Relaxed structures: Co3PdTe4

In Co3PdTe4, every Pd atom was replaced by Ni, Cu or Pt. Each began in the structure of Co3PdTe4, and the atoms and the lattice relaxed within its symmetry.

Co3NiTe4 (P2/m), held on the lattice of Co3PdTe4, spin-polarized, relaxed in PBE (VASP):
{"group": "P2/m", "cell": {"a": 5.418, "b": 3.97, "c": 6.978, "beta": 91.39}, "sites": [["Co", "1d", 0.5, 0, 0], ["Co", "1f", 0, 0.5, 0.5], ["Co", "1h", 0.5, 0.5, 0.5], ["Ni", "1a", 0, 0, 0], ["Te", "2m", 0.2548, 0, 0.3361], ["Te", "2n", 0.259, 0.5, 0.8292]]}
